Monoclinic VSn3O8 from first principles

This crystal was built from SnO2 (Pbcn) by replacing 25% of the Sn by Ge in an ordered pattern, then replacing Ge by V.

How was it computed?
VASP relaxed the cell in PBEsol, with PBE PAW potentials (O, V_sv, Sn_d), a 520 eV cutoff, Gaussian smearing of 0.1 eV. That geometry also served for PBE+U (GPAW; U = 3.25 eV on V 3d). A copy was also relaxed with the machine-learned potential PET-OMat-S.

Computing times, on virtual CPUs of a shared server
Method | k-points | One run
PBEsol (VASP) | 7×5×6 | not given
PBE+U (GPAW) | 7×5×6 | 6.7 min on 8 CPUs
PET-OMat-S | n/a | under 1 s on 1 CPU
One run is the wall time to compute the 12-atom cell from scratch, at fixed geometry with those k-points, plus any analysis of its bands, orbitals and charges, which differs between methods.

The spins were started parallel, and another order may lie lower.

Where are the atoms?
{"space_group": "P2 (No. 3)", "abc_angstrom": [4.668, 5.683, 5.158], "angles": [90, 91.07, 90], "sites": [["O", "2e", 0.7226, 0.3877, 0.1919], ["O", "2e", 0.2427, 0.1226, 0.3445], ["O", "2e", 0.2744, 0.598, 0.3317], ["O", "2e", 0.7733, 0.8942, 0.1658], ["V", "1d", 0.5, 0.3328, 0.5], ["Sn", "1a", 0, 0.174, 0], ["Sn", "1c", 0.5, 0.659, 0], ["Sn", "1b", 0, 0.8292, 0.5]]}

What does the calculation predict?
Property | Method and value
Band gap (eV) | PBEsol gives 0.00, PBE+U gives 1.56
Formation energy (eV/atom) | PBEsol gives −1.890
Spin moment per atom (μB) | PBEsol gives 0.08, PBE+U gives 0.08
Volume per atom (Å³) | PBEsol gives 11.40, PET-OMat-S gives 11.83

It has no band gap in PBEsol, and the states at the Fermi level are mainly V d. Local-orbital PBE in the program CP2K has no result, as it didn't converge within the allowed steps.

What is known of its stability?
At 0 K, PET-OMat-S finds it unstable, with imaginary vibration at the zone centre (down to 206i cm⁻¹).